Relaxed structures: CaNb2O6

Biaxial strain was applied to CaNb2O6 in the (001) plane. Positive strain is tensile. Indices refer to the conventional cell of the ordered crystal (C2/m). The atoms and the rest of the lattice relaxed, so that the only stress is the imposed one.

CaNb2O6 (C2/m), relaxed in LDA (VASP):
{"group": "C2/m", "cell": {"a": 9.947, "b": 3.804, "c": 7.127, "beta": 116.36}, "sites": [["Ca", "2a", 0, 0, 0], ["Nb", "4i", 0.18, 0, 0.6317], ["O", "4i", 0.0153, 0, 0.69], ["O", "4i", 0.1584, 0.5, 0.1104], ["O", "4i", 0.2022, 0.5, 0.5687]]}

CaNb2O6 (C2/m), relaxed in BEEF-vdW (VASP):
{"group": "C2/m", "cell": {"a": 10.126, "b": 3.839, "c": 7.349, "beta": 115.54}, "sites": [["Ca", "2a", 0, 0, 0], ["Nb", "4i", 0.1803, 0, 0.6315], ["O", "4i", 0.0215, 0, 0.6909], ["O", "4i", 0.1636, 0.5, 0.1232], ["O", "4i", 0.199, 0.5, 0.567]]}

CaNb2O6 (C2/m), relaxed in HSEsol (our DFT code):
{"group": "C2/m", "cell": {"a": 9.893, "b": 3.791, "c": 7.169, "beta": 116.02}, "sites": [["Ca", "2a", 0, 0, 0], ["Nb", "4i", 0.1795, 0, 0.6281], ["O", "4i", 0.0177, 0, 0.6873], ["O", "4i", 0.1625, 0.5, 0.1218], ["O", "4i", 0.201, 0.5, 0.5674]]}

CaNb2O6 (C2/m), relaxed in vdW-DF (SIESTA):
{"group": "C2/m", "cell": {"a": 10.172, "b": 3.867, "c": 7.38, "beta": 115.65}, "sites": [["Ca", "2a", 0, 0, 0], ["Nb", "4i", 0.1798, 0, 0.6314], ["O", "4i", 0.0193, 0, 0.6899], ["O", "4i", 0.1633, 0.5, 0.1202], ["O", "4i", 0.1997, 0.5, 0.5674]]}

CaNb2O6 (C2/m), -1% biaxial strain in the (001) plane, relaxed in r2SCAN (our DFT code):
{"group": "C2/m", "cell": {"a": 9.89, "b": 3.778, "c": 7.26, "beta": 115.17}, "sites": [["Ca", "2a", 0, 0, 0], ["Nb", "4i", 0.1799, 0, 0.6322], ["O", "4i", 0.0156, 0, 0.6878], ["O", "4i", 0.1636, 0.5, 0.1195], ["O", "4i", 0.1991, 0.5, 0.5663]]}

CaNb2O6 (C2/m), -1% biaxial strain in the (001) plane, relaxed in PBEsol (our DFT code):
{"group": "C2/m", "cell": {"a": 9.859, "b": 3.769, "c": 7.235, "beta": 115.39}, "sites": [["Ca", "2a", 0, 0, 0], ["Nb", "4i", 0.1795, 0, 0.6308], ["O", "4i", 0.0149, 0, 0.6876], ["O", "4i", 0.1627, 0.5, 0.1194], ["O", "4i", 0.199, 0.5, 0.5655]]}

CaNb2O6 (C2/m), -1% biaxial strain in the (001) plane, relaxed in BEEF-vdW (VASP):
{"group": "C2/m", "cell": {"a": 10.025, "b": 3.801, "c": 7.383, "beta": 114.89}, "sites": [["Ca", "2a", 0, 0, 0], ["Nb", "4i", 0.1803, 0, 0.6332], ["O", "4i", 0.019, 0, 0.69], ["O", "4i", 0.1647, 0.5, 0.1231], ["O", "4i", 0.1977, 0.5, 0.5656]]}

CaNb2O6 (C2/m), -1% biaxial strain in the (001) plane, relaxed in HSEsol (our DFT code):
{"group": "C2/m", "cell": {"a": 9.794, "b": 3.753, "c": 7.198, "beta": 115.34}, "sites": [["Ca", "2a", 0, 0, 0], ["Nb", "4i", 0.1795, 0, 0.6298], ["O", "4i", 0.015, 0, 0.6863], ["O", "4i", 0.1637, 0.5, 0.1216], ["O", "4i", 0.1996, 0.5, 0.5658]]}

CaNb2O6 (C2/m), -1% biaxial strain in the (001) plane, relaxed in HSE06 (our DFT code):
{"group": "C2/m", "cell": {"a": 9.877, "b": 3.773, "c": 7.277, "beta": 115.22}, "sites": [["Ca", "2a", 0, 0, 0], ["Nb", "4i", 0.1797, 0, 0.6301], ["O", "4i", 0.017, 0, 0.687], ["O", "4i", 0.1644, 0.5, 0.1241], ["O", "4i", 0.1995, 0.5, 0.5659]]}

CaNb2O6 (C2/m), -1% biaxial strain in the (001) plane, relaxed in vdW-DF (SIESTA):
{"group": "C2/m", "cell": {"a": 10.071, "b": 3.828, "c": 7.413, "beta": 114.98}, "sites": [["Ca", "2a", 0, 0, 0], ["Nb", "4i", 0.1798, 0, 0.6331], ["O", "4i", 0.0168, 0, 0.689], ["O", "4i", 0.1646, 0.5, 0.1201], ["O", "4i", 0.1984, 0.5, 0.566]]}

CaNb2O6 (C2/m), -0.5% biaxial strain in the (001) plane, relaxed in r2SCAN (our DFT code):
{"group": "C2/m", "cell": {"a": 9.94, "b": 3.797, "c": 7.244, "beta": 115.51}, "sites": [["Ca", "2a", 0, 0, 0], ["Nb", "4i", 0.1799, 0, 0.6313], ["O", "4i", 0.0169, 0, 0.6883], ["O", "4i", 0.163, 0.5, 0.1196], ["O", "4i", 0.1999, 0.5, 0.5671]]}

CaNb2O6 (C2/m), -0.5% biaxial strain in the (001) plane, relaxed in PBEsol (our DFT code):
{"group": "C2/m", "cell": {"a": 9.909, "b": 3.788, "c": 7.22, "beta": 115.74}, "sites": [["Ca", "2a", 0, 0, 0], ["Nb", "4i", 0.1795, 0, 0.6298], ["O", "4i", 0.0163, 0, 0.6881], ["O", "4i", 0.162, 0.5, 0.1195], ["O", "4i", 0.1997, 0.5, 0.5664]]}

CaNb2O6 (C2/m), -0.5% biaxial strain in the (001) plane, relaxed in BEEF-vdW (VASP):
{"group": "C2/m", "cell": {"a": 10.075, "b": 3.82, "c": 7.366, "beta": 115.22}, "sites": [["Ca", "2a", 0, 0, 0], ["Nb", "4i", 0.1803, 0, 0.6323], ["O", "4i", 0.0203, 0, 0.6904], ["O", "4i", 0.1642, 0.5, 0.1231], ["O", "4i", 0.1984, 0.5, 0.5663]]}

CaNb2O6 (C2/m), -0.5% biaxial strain in the (001) plane, relaxed in HSEsol (our DFT code):
{"group": "C2/m", "cell": {"a": 9.844, "b": 3.772, "c": 7.184, "beta": 115.68}, "sites": [["Ca", "2a", 0, 0, 0], ["Nb", "4i", 0.1795, 0, 0.6289], ["O", "4i", 0.0164, 0, 0.6868], ["O", "4i", 0.1631, 0.5, 0.1218], ["O", "4i", 0.2003, 0.5, 0.5666]]}

CaNb2O6 (C2/m), -0.5% biaxial strain in the (001) plane, relaxed in HSE06 (our DFT code):
{"group": "C2/m", "cell": {"a": 9.927, "b": 3.792, "c": 7.261, "beta": 115.55}, "sites": [["Ca", "2a", 0, 0, 0], ["Nb", "4i", 0.1797, 0, 0.6292], ["O", "4i", 0.0183, 0, 0.6875], ["O", "4i", 0.1638, 0.5, 0.1243], ["O", "4i", 0.2, 0.5, 0.5666]]}

CaNb2O6 (C2/m), -0.5% biaxial strain in the (001) plane, relaxed in vdW-DF (SIESTA):
{"group": "C2/m", "cell": {"a": 10.121, "b": 3.848, "c": 7.396, "beta": 115.33}, "sites": [["Ca", "2a", 0, 0, 0], ["Nb", "4i", 0.1798, 0, 0.6323], ["O", "4i", 0.018, 0, 0.6893], ["O", "4i", 0.1639, 0.5, 0.1201], ["O", "4i", 0.1991, 0.5, 0.5668]]}

CaNb2O6 (C2/m), +0.5% biaxial strain in the (001) plane, relaxed in r2SCAN (our DFT code):
{"group": "C2/m", "cell": {"a": 10.04, "b": 3.835, "c": 7.214, "beta": 116.19}, "sites": [["Ca", "2a", 0, 0, 0], ["Nb", "4i", 0.18, 0, 0.6296], ["O", "4i", 0.0196, 0, 0.6894], ["O", "4i", 0.1617, 0.5, 0.1197], ["O", "4i", 0.2012, 0.5, 0.5687]]}

CaNb2O6 (C2/m), +0.5% biaxial strain in the (001) plane, relaxed in PBEsol (our DFT code):
{"group": "C2/m", "cell": {"a": 10.009, "b": 3.826, "c": 7.192, "beta": 116.43}, "sites": [["Ca", "2a", 0, 0, 0], ["Nb", "4i", 0.1795, 0, 0.628], ["O", "4i", 0.0191, 0, 0.6894], ["O", "4i", 0.1607, 0.5, 0.1197], ["O", "4i", 0.201, 0.5, 0.568]]}

CaNb2O6 (C2/m), +0.5% biaxial strain in the (001) plane, relaxed in BEEF-vdW (VASP):
{"group": "C2/m", "cell": {"a": 10.176, "b": 3.858, "c": 7.332, "beta": 115.84}, "sites": [["Ca", "2a", 0, 0, 0], ["Nb", "4i", 0.1803, 0, 0.6307], ["O", "4i", 0.0228, 0, 0.6914], ["O", "4i", 0.1631, 0.5, 0.1232], ["O", "4i", 0.1996, 0.5, 0.5677]]}

CaNb2O6 (C2/m), +0.5% biaxial strain in the (001) plane, relaxed in HSEsol (our DFT code):
{"group": "C2/m", "cell": {"a": 9.943, "b": 3.81, "c": 7.155, "beta": 116.36}, "sites": [["Ca", "2a", 0, 0, 0], ["Nb", "4i", 0.1795, 0, 0.6272], ["O", "4i", 0.0191, 0, 0.688], ["O", "4i", 0.1619, 0.5, 0.1219], ["O", "4i", 0.2017, 0.5, 0.5681]]}

CaNb2O6 (C2/m), +0.5% biaxial strain in the (001) plane, relaxed in HSE06 (our DFT code):
{"group": "C2/m", "cell": {"a": 10.027, "b": 3.831, "c": 7.23, "beta": 116.2}, "sites": [["Ca", "2a", 0, 0, 0], ["Nb", "4i", 0.1798, 0, 0.6276], ["O", "4i", 0.0209, 0, 0.6886], ["O", "4i", 0.1627, 0.5, 0.1245], ["O", "4i", 0.2014, 0.5, 0.568]]}

CaNb2O6 (C2/m), +0.5% biaxial strain in the (001) plane, relaxed in vdW-DF (SIESTA):
{"group": "C2/m", "cell": {"a": 10.223, "b": 3.886, "c": 7.363, "beta": 115.99}, "sites": [["Ca", "2a", 0, 0, 0], ["Nb", "4i", 0.1798, 0, 0.6306], ["O", "4i", 0.0206, 0, 0.6904], ["O", "4i", 0.1627, 0.5, 0.1202], ["O", "4i", 0.2003, 0.5, 0.5681]]}

CaNb2O6 (C2/m), +1% biaxial strain in the (001) plane, relaxed in r2SCAN (our DFT code):
{"group": "C2/m", "cell": {"a": 10.09, "b": 3.854, "c": 7.2, "beta": 116.53}, "sites": [["Ca", "2a", 0, 0, 0], ["Nb", "4i", 0.18, 0, 0.6289], ["O", "4i", 0.021, 0, 0.6901], ["O", "4i", 0.1611, 0.5, 0.1197], ["O", "4i", 0.2018, 0.5, 0.5694]]}

CaNb2O6 (C2/m), +1% biaxial strain in the (001) plane, relaxed in PBEsol (our DFT code):
{"group": "C2/m", "cell": {"a": 10.058, "b": 3.845, "c": 7.178, "beta": 116.77}, "sites": [["Ca", "2a", 0, 0, 0], ["Nb", "4i", 0.1796, 0, 0.6272], ["O", "4i", 0.0206, 0, 0.6901], ["O", "4i", 0.16, 0.5, 0.1197], ["O", "4i", 0.2016, 0.5, 0.5687]]}

CaNb2O6 (C2/m), +1% biaxial strain in the (001) plane, relaxed in LDA (VASP):
{"group": "C2/m", "cell": {"a": 10.048, "b": 3.842, "c": 7.099, "beta": 117.08}, "sites": [["Ca", "2a", 0, 0, 0], ["Nb", "4i", 0.1802, 0, 0.6299], ["O", "4i", 0.0184, 0, 0.6914], ["O", "4i", 0.157, 0.5, 0.1104], ["O", "4i", 0.2037, 0.5, 0.5706]]}

CaNb2O6 (C2/m), +1% biaxial strain in the (001) plane, relaxed in BEEF-vdW (VASP):
{"group": "C2/m", "cell": {"a": 10.227, "b": 3.877, "c": 7.316, "beta": 116.15}, "sites": [["Ca", "2a", 0, 0, 0], ["Nb", "4i", 0.1804, 0, 0.63], ["O", "4i", 0.0242, 0, 0.692], ["O", "4i", 0.1625, 0.5, 0.1233], ["O", "4i", 0.2001, 0.5, 0.5683]]}

CaNb2O6 (C2/m), +1% biaxial strain in the (001) plane, relaxed in HSEsol (our DFT code):
{"group": "C2/m", "cell": {"a": 9.993, "b": 3.829, "c": 7.142, "beta": 116.69}, "sites": [["Ca", "2a", 0, 0, 0], ["Nb", "4i", 0.1796, 0, 0.6264], ["O", "4i", 0.0205, 0, 0.6887], ["O", "4i", 0.1613, 0.5, 0.122], ["O", "4i", 0.2023, 0.5, 0.5688]]}

CaNb2O6 (C2/m), +1% biaxial strain in the (001) plane, relaxed in HSE06 (our DFT code):
{"group": "C2/m", "cell": {"a": 10.077, "b": 3.85, "c": 7.216, "beta": 116.51}, "sites": [["Ca", "2a", 0, 0, 0], ["Nb", "4i", 0.1798, 0, 0.6268], ["O", "4i", 0.0223, 0, 0.6892], ["O", "4i", 0.1621, 0.5, 0.1245], ["O", "4i", 0.202, 0.5, 0.5686]]}

CaNb2O6 (C2/m), +1% biaxial strain in the (001) plane, relaxed in vdW-DF (SIESTA):
{"group": "C2/m", "cell": {"a": 10.274, "b": 3.906, "c": 7.347, "beta": 116.32}, "sites": [["Ca", "2a", 0, 0, 0], ["Nb", "4i", 0.1799, 0, 0.6299], ["O", "4i", 0.022, 0, 0.691], ["O", "4i", 0.1621, 0.5, 0.1201], ["O", "4i", 0.201, 0.5, 0.5688]]}

CaNb2O6 (C2/m), +1% biaxial strain in the (001) plane, other dimensions held, relaxed in r2SCAN (our DFT code):
{"group": "C2/m", "cell": {"a": 10.09, "b": 3.854, "c": 7.243, "beta": 116.08}, "sites": [["Ca", "2a", 0, 0, 0], ["Nb", "4i", 0.18, 0, 0.6286], ["O", "4i", 0.0208, 0, 0.6895], ["O", "4i", 0.1618, 0.5, 0.1229], ["O", "4i", 0.2012, 0.5, 0.5685]]}

CaNb2O6 (C2/m), +1% biaxial strain in the (001) plane, other dimensions held, relaxed in PBEsol (our DFT code):
{"group": "C2/m", "cell": {"a": 10.059, "b": 3.845, "c": 7.219, "beta": 116.31}, "sites": [["Ca", "2a", 0, 0, 0], ["Nb", "4i", 0.1795, 0, 0.6268], ["O", "4i", 0.0203, 0, 0.6894], ["O", "4i", 0.1608, 0.5, 0.1229], ["O", "4i", 0.2009, 0.5, 0.5678]]}

CaNb2O6 (C2/m), +1% biaxial strain in the (001) plane, other dimensions held, relaxed in BEEF-vdW (VASP):
{"group": "C2/m", "cell": {"a": 10.227, "b": 3.877, "c": 7.363, "beta": 115.75}, "sites": [["Ca", "2a", 0, 0, 0], ["Nb", "4i", 0.1806, 0, 0.63], ["O", "4i", 0.0243, 0, 0.6918], ["O", "4i", 0.163, 0.5, 0.1259], ["O", "4i", 0.1997, 0.5, 0.5677]]}

CaNb2O6 (C2/m), +1% biaxial strain in the (001) plane, other dimensions held, relaxed in HSEsol (our DFT code):
{"group": "C2/m", "cell": {"a": 9.993, "b": 3.829, "c": 7.183, "beta": 116.25}, "sites": [["Ca", "2a", 0, 0, 0], ["Nb", "4i", 0.1795, 0, 0.6261], ["O", "4i", 0.0203, 0, 0.688], ["O", "4i", 0.1621, 0.5, 0.1251], ["O", "4i", 0.2017, 0.5, 0.568]]}

CaNb2O6 (C2/m), +1% biaxial strain in the (001) plane, other dimensions held, relaxed in HSE06 (our DFT code):
{"group": "C2/m", "cell": {"a": 10.077, "b": 3.85, "c": 7.259, "beta": 116.1}, "sites": [["Ca", "2a", 0, 0, 0], ["Nb", "4i", 0.1799, 0, 0.6266], ["O", "4i", 0.0222, 0, 0.6887], ["O", "4i", 0.1628, 0.5, 0.1274], ["O", "4i", 0.2015, 0.5, 0.568]]}

CaNb2O6 (C2/m), +1% biaxial strain in the (001) plane, other dimensions held, relaxed in vdW-DF (SIESTA):
{"group": "C2/m", "cell": {"a": 10.274, "b": 3.906, "c": 7.394, "beta": 115.88}, "sites": [["Ca", "2a", 0, 0, 0], ["Nb", "4i", 0.1802, 0, 0.63], ["O", "4i", 0.0221, 0, 0.6907], ["O", "4i", 0.1626, 0.5, 0.1228], ["O", "4i", 0.2005, 0.5, 0.5682]]}
